Relaxed structures: CaPd3O4

In CaPd3O4, one O atom in 16 was replaced by H, N or F. All runs used one cell of 32 atoms, in which the atoms and the lattice relaxed.

CaPd3O4 (Pm-3n), relaxed in PBEsol (VASP):
{"group": "Pm-3n", "cell": {"a": 5.728}, "sites": [["Ca", "2a", 0, 0, 0], ["O", "8e", 0.25, 0.25, 0.25], ["Pd", "6c", 0, 0.5, 0.25]]}

H substituting for O in CaPd3O4 (Pm-3n), 1 in 16, relaxed in PBEsol (VASP):
{"group": "R32", "cell": {"a": 8.026, "c": 20.077}, "sites": [["Ca", "6c", 0, 0, 0.1253], ["Ca", "6c", 0, 0, 0.369], ["H", "3b", 0, 0, 0.5], ["O", "3a", 0, 0, 0], ["O", "6c", 0, 0, 0.2477], ["O", "9d", 0, 0.5021, 0], ["O", "9e", 0, 0.4991, 0.5], ["O", "18f", 0.0057, 0.5019, 0.2506], ["Pd", "9d", 0, 0.2515, 0], ["Pd", "9e", 0, 0.2297, 0.5], ["Pd", "18f", 0.0018, 0.7493, 0.2488]]}

N substituting for O in CaPd3O4 (Pm-3n), 1 in 16, relaxed in PBEsol (VASP):
{"group": "R32", "cell": {"a": 8.079, "c": 19.922}, "sites": [["Ca", "6c", 0, 0, 0.1253], ["Ca", "6c", 0, 0, 0.3733], ["N", "3b", 0, 0, 0.5], ["O", "3a", 0, 0, 0], ["O", "6c", 0, 0, 0.2489], ["O", "9d", 0, 0.5006, 0], ["O", "9e", 0, 0.4993, 0.5], ["O", "18f", 0, 0.5003, 0.2504], ["Pd", "9d", 0, 0.2503, 0], ["Pd", "9e", 0, 0.2424, 0.5], ["Pd", "18f", 0, 0.7498, 0.2498]]}

F substituting for O in CaPd3O4 (Pm-3n), 1 in 16, relaxed in PBEsol (VASP):
{"group": "R32", "cell": {"a": 8.123, "c": 20.002}, "sites": [["Ca", "6c", 0, 0, 0.1242], ["Ca", "6c", 0, 0, 0.3701], ["F", "3b", 0, 0, 0.5], ["O", "3a", 0, 0, 0], ["O", "6c", 0, 0, 0.2496], ["O", "9d", 0, 0.4997, 0], ["O", "9e", 0, 0.507, 0.5], ["O", "18f", 0.0011, 0.498, 0.2501], ["Pd", "9d", 0, 0.2499, 0], ["Pd", "9e", 0, 0.2606, 0.5], ["Pd", "18f", 0.0029, 0.7498, 0.2497]]}
